Na4C4PN3 (Fmm2)

This crystal was derived from NaCN (Pmmn) by replacing 25% of the N by P in an ordered pattern.

We optimised the atoms and lattice with plane-wave r2SCAN in VASP, keeping the symmetry. For comparison we relaxed it with the hybrid HSE06 (VASP), PBEsol (GPAW) and the machine-learned potential PET-OMat-S.

Computing times, on virtual CPUs of a shared Intel Xeon server
Method | k-points | One run
r2SCAN (VASP) | 5×5×5 | not given
r2SCAN (GPAW) | 5×5×5 | 14 min on 6 CPUs
PBEsol (GPAW) | 5×5×5 | 3.9 min on 4 CPUs
HSE06 (VASP) | 3×3×3 | not given
SCAN0 (VASP) | 3×3×3 | not given
PET-OMat-S | n/a | under 1 s on 1 CPU
One run is the wall time to compute the 12-atom cell from scratch, at fixed geometry with those k-points, plus any analysis of its bands, orbitals and charges, which differs between methods. Semilocal runs correct the energies, forces and stresses of HSE06 (VASP) for a coarse k-mesh, and a single run's time leaves them out.

A machine-learned potential finds that this structure, once disturbed, distorts and gains at least 12 meV per atom. The formation energy's elemental references include diamond-cubic C and orthorhombic P. The HSE06 k-mesh is coarse, which can put its gap about 0.05 eV off.

Property | r2SCAN | HSE06 | PBEsol | PET-OMat-S
Band gap (eV) | 3.57 | 4.58 | 3.09 | n/a
Formation energy (eV/atom) | −0.089 | 0.033 | 0.129 | −0.017
Volume per atom (Å³) | 17.82 | 18.46 | 17.66 | 18.69
Harmonic-mean electron mass (m_e) | 1.579 | n/a | 1.560 | n/a

In r2SCAN the gap is nearly direct in this ordered cell; the valence edge is mainly C p and P p; the conduction edge is mainly C p and P p.

At 0 K, PET-OMat-S finds it unstable, with imaginary vibration at the zone centre (down to 89i cm⁻¹).

Orthorhombic, Fmm2 (No. 42), with a = 7.684 Å, b = 10.992 Å, c = 10.125 Å
C 4a (0, 0, 0.0549), 4a (0, 0, 0.5736), 8b (1/4, 1/4, 0.4226)
P 4a (0, 0, 0.2097)
N 4a (0, 0, 0.6895), 8b (1/4, 1/4, 0.3065)
Na 8c (0, 0.2614, 0.1273), 8d (0.288, 0, 0.3797)